Relaxed structures: KMgAs

In strained KMgAs, one Mg atom in 8 was replaced by Li, Ag or Bi. All runs used one cell of 24 atoms, in which the atoms and the lattice normal to the strained plane relaxed.

Li substituting for Mg in KMgAs (Pmmn), under -3% of biaxial strain in the (100) plane (on the ordered crystal's own axes), 1 in 8, spin-polarized, relaxed in PBE (GPAW):
{"group": "Fmm2", "cell": {"a": 9.241, "b": 17.759, "c": 15.265}, "sites": [["As", "8b", 0.25, 0.25, 0.0971], ["As", "8c", 0, 0.1238, 0.9017], ["As", "8c", 0, 0.1258, 0.4022], ["As", "8d", 0.2469, 0, 0.0995], ["K", "8b", 0.25, 0.25, 0.3198], ["K", "8c", 0, 0.1217, 0.6771], ["K", "8c", 0, 0.1259, 0.1801], ["K", "8d", 0.244, 0, 0.3223], ["Li", "4a", 0, 0, 0.5007], ["Mg", "4a", 0, 0, 0.0036], ["Mg", "8c", 0, 0.2493, 0.9998], ["Mg", "16e", 0.2463, 0.1231, 0.4992]]}

Ag substituting for Mg in KMgAs (Pmmn), under -3% of biaxial strain in the (100) plane (on the ordered crystal's own axes), 1 in 8, spin-polarized, relaxed in PBE (GPAW):
{"group": "Fmm2", "cell": {"a": 9.201, "b": 17.759, "c": 15.265}, "sites": [["Ag", "4a", 0, 0, 0.5005], ["As", "8b", 0.25, 0.25, 0.0969], ["As", "8c", 0, 0.1237, 0.9018], ["As", "8c", 0, 0.1277, 0.3991], ["As", "8d", 0.2445, 0, 0.1022], ["K", "8b", 0.25, 0.25, 0.3198], ["K", "8c", 0, 0.1222, 0.6785], ["K", "8c", 0, 0.1272, 0.1789], ["K", "8d", 0.2434, 0, 0.3226], ["Mg", "4a", 0, 0, 0.0014], ["Mg", "8c", 0, 0.2487, 0.9997], ["Mg", "16e", 0.245, 0.1227, 0.4997]]}

Bi substituting for Mg in KMgAs (Pmmn), under -3% of biaxial strain in the (100) plane (on the ordered crystal's own axes), 1 in 8, spin-polarized, relaxed in PBE (GPAW):
{"group": "Fmm2", "cell": {"a": 9.555, "b": 17.759, "c": 15.265}, "sites": [["As", "8b", 0.25, 0.25, 0.0975], ["As", "8c", 0, 0.125, 0.9008], ["As", "8c", 0, 0.1352, 0.398], ["As", "8d", 0.2262, 0, 0.1012], ["Bi", "4a", 0, 0, 0.5024], ["K", "8b", 0.25, 0.25, 0.3197], ["K", "8c", 0, 0.1251, 0.681], ["K", "8c", 0, 0.1275, 0.1798], ["K", "8d", 0.2476, 0, 0.3201], ["Mg", "4a", 0, 0, 0.998], ["Mg", "8c", 0, 0.2479, 0.0021], ["Mg", "16e", 0.2444, 0.1258, 0.9998]]}
